Crystal record: Fe3PO7 (R3m)

The starting structure is Materials Project mp-18775.

Method
VASP relaxed the atoms and the lattice in PBE+U, with PBE PAW potentials (O, P, Fe_pv), a 520 eV cutoff, Gaussian smearing of 0.05 eV, U = 5.3 eV on Fe d and 4×4×4 k-points along the computed cell's own vectors. r2SCAN was run once at that geometry, with no U, from the same starting spins. The spins are collinear and spin–orbit coupling is left out, so no moment has an orbital part. An atom's moment is the part within a sphere round it, so the atoms' moments needn't add up to the cell's. In a test, such moments on V to Ni lay typically 0.2 to 0.4 μB from measured ordered moments. In a test, a search of spin orders like the one below ended with antiparallel spins for three in four known antiferromagnets, and with parallel ones for seven in eight ferromagnets.

Computing times, on virtual CPUs of a shared Intel Xeon server
Method | k-points | Work | Runs | Total CPU time
PBE+U (VASP) | 4×4×4 | 1 cell of 22 atoms, relaxed | 8 | 2 h
r2SCAN (VASP) | 4×4×4 | 1 cell of 22 atoms, fixed geometry | 1 | 35 min
A total includes any relaxation, mostly from another method's geometry, and further runs for band edges, spin states, other properties or references, whose cells and meshes can differ.

The PBE+U formation energy is against the pure elements, each relaxed by the same method but with no U on Fe. It includes the fitted corrections of Wang et al. (2021) that the Materials Project uses: −0.687 eV for each O and −2.256 eV for each Fe. In a test on known compounds, such values lay typically 0.05 eV per atom from measured enthalpies, and over 0.18 in one case of ten. It doesn't show whether the crystal is stable against other compounds.

Results
Net spin moment of the 22-atom cell: PBE+U gives 0.00 μB, r2SCAN gives 0.00 μB
Formation energy: PBE+U gives −2.047 eV/atom
Volume: PBE+U gives 12.00 Å³ per atom

In PBE+U the state given has antiparallel spins that cancel, and a gap at the computed k-points. Its spins started with sizes of 5 μB on Fe. The cell was doubled to hold this order. The crystal was first relaxed from a start with parallel spins, and two other patterns of signs were then tried at that geometry. The lower lay 139 meV per atom of Fe below the first state, so it was relaxed in its turn and is the one given. The first had parallel spins, with a net moment of 30.00 μB for this cell. An order that wasn't tried may lie lower. The relaxation kept the symmetry of the atoms and their starting spins. Any distortions of under 0.02 Å were then averaged out.

Structure
The crystal is trigonal (R3m). Its 22-atom cell in JSON:
{"lattice_angstrom": [[0.0, 4.6934, 4.6116], [4.0646, -2.3467, 4.6116], [4.0646, 2.3467, -4.6116]], "species": ["O", "O", "O", "O", "O", "O", "O", "O", "O", "O", "O", "O", "O", "O", "P", "P", "Fe", "Fe", "Fe", "Fe", "Fe", "Fe"], "fractional": [[0.426, 0.7398, 0.574], [0.426, 0.426, 0.2602], [0.7398, 0.426, 0.574], [0.1144, 0.493, 0.8856], [0.3841, 0.3841, 0.6159], [0.1144, 0.1144, 0.507], [0.493, 0.1144, 0.8856], [0.926, 0.2398, 0.074], [0.926, 0.926, 0.7602], [0.2398, 0.926, 0.074], [0.6144, 0.993, 0.3856], [0.8841, 0.8841, 0.1159], [0.6144, 0.6144, 0.007], [0.993, 0.6144, 0.3856], [0.4998, 0.4998, 0.5002], [0.9998, 0.9998, 0.0002], [0.4242, 0.4242, 0.9645], [0.4242, 0.0355, 0.5758], [0.0355, 0.4242, 0.5758], [0.9242, 0.9242, 0.4645], [0.9242, 0.5355, 0.0758], [0.5355, 0.9242, 0.0758]]}

Spin moments in μB, in the same order of atoms:
PBE+U: 0.09 0.09 0.09 0.10 0.12 0.10 0.10 −0.09 −0.09 −0.09 −0.10 −0.12 −0.10 −0.10 0.03 −0.03 4.26 4.26 4.26 −4.26 −4.26 −4.26
r2SCAN: 0.12 0.12 0.12 0.12 0.15 0.12 0.12 −0.12 −0.12 −0.12 −0.12 −0.15 −0.12 −0.12 0.03 −0.03 4.04 4.04 4.04 −4.04 −4.04 −4.04

Experiment
The measured lattice constant a is 8.006 Å at 300 K (Sobolev et al., 2018; the middle of 5 reports), while PBE+U gives 8.129 Å. The measured lattice constant c is 6.863 Å at 300 K (Sobolev et al., 2018; the middle of 5 reports), while PBE+U gives 6.917 Å. The measured ordered moment of Fe is 4.14 μB (Ross et al., 2015; one of 2 reports; it includes the orbital moment), while PBE+U gives 4.26 μB. The measured magnetic order is antiferromagnetic (quoted by Sobolev et al., 2018).